Relaxed structures: RhCoAl2

The amount of Zn in RhCoAl2 was varied, by putting it in place of one Co atom in cells of 32 and 16 atoms. In each cell the atoms and the lattice relaxed.

Zn substituting for Co in RhCoAl2 (P4/mmm), 12.5% Zn, spin-polarized, relaxed in PBE (VASP):
{"group": "I4/mmm", "cell": {"a": 8.379, "c": 11.645}, "sites": [["Al", "16n", 0, 0.2473, 0.3817], ["Al", "16n", 0, 0.2583, 0.1204], ["Co", "2b", 0, 0, 0.5], ["Co", "4c", 0, 0.5, 0], ["Co", "8h", 0.2486, 0.2486, 0.5], ["Rh", "4d", 0, 0.5, 0.25], ["Rh", "4e", 0, 0, 0.2451], ["Rh", "8f", 0.25, 0.25, 0.25], ["Zn", "2a", 0, 0, 0]]}

Zn substituting for Co in RhCoAl2 (P4/mmm), 25% Zn, spin-polarized, relaxed in PBE (VASP):
{"group": "I4/mmm", "cell": {"a": 5.956, "c": 11.732}, "sites": [["Al", "16m", 0.2394, 0.2394, 0.1212], ["Co", "2a", 0, 0, 0], ["Co", "4c", 0, 0.5, 0], ["Rh", "4d", 0, 0.5, 0.25], ["Rh", "4e", 0, 0, 0.2597], ["Zn", "2b", 0, 0, 0.5]]}
